Relaxed structures: CsPrS2

Hydrostatic pressure was applied to CsPrS2. The atoms and the lattice relaxed at each pressure.

CsPrS2 (R-3m), spin-polarized, relaxed in PBEsol (our DFT code):
{"group": "R-3m", "cell": {"a": 4.181, "c": 23.763}, "sites": [["Cs", "3a", 0, 0, 0], ["Pr", "3b", 0, 0, 0.5], ["S", "6c", 0, 0, 0.2284]]}

CsPrS2 (R-3m), spin-polarized, relaxed in PBEsol+U (VASP):
{"group": "R-3m", "cell": {"a": 4.204, "c": 23.876}, "sites": [["Cs", "3a", 0, 0, 0], ["Pr", "3b", 0, 0, 0.5], ["S", "6c", 0, 0, 0.2295]]}

CsPrS2 (R-3m), spin-polarized, relaxed in BEEF-vdW (VASP):
{"group": "R-3m", "cell": {"a": 4.293, "c": 24.323}, "sites": [["Cs", "3a", 0, 0, 0], ["Pr", "3b", 0, 0, 0.5], ["S", "6c", 0, 0, 0.228]]}

CsPrS2 (R-3m), spin-polarized, relaxed in r2SCAN (VASP):
{"group": "R-3m", "cell": {"a": 4.27, "c": 24.075}, "sites": [["Cs", "3a", 0, 0, 0], ["Pr", "3b", 0, 0, 0.5], ["S", "6c", 0, 0, 0.2278]]}

CsPrS2 (R-3m), at 1 GPa, spin-polarized, relaxed in PBEsol (our DFT code):
{"group": "R-3m", "cell": {"a": 4.146, "c": 23.602}, "sites": [["Cs", "3a", 0, 0, 0], ["Pr", "3b", 0, 0, 0.5], ["S", "6c", 0, 0, 0.229]]}

CsPrS2 (R-3m), at 1 GPa, spin-polarized, relaxed in BEEF-vdW (VASP):
{"group": "R-3m", "cell": {"a": 4.256, "c": 24.11}, "sites": [["Cs", "3a", 0, 0, 0], ["Pr", "3b", 0, 0, 0.5], ["S", "6c", 0, 0, 0.2287]]}

CsPrS2 (R-3m), at 1 GPa, spin-polarized, relaxed in r2SCAN (VASP):
{"group": "R-3m", "cell": {"a": 4.235, "c": 23.888}, "sites": [["Cs", "3a", 0, 0, 0], ["Pr", "3b", 0, 0, 0.5], ["S", "6c", 0, 0, 0.2284]]}
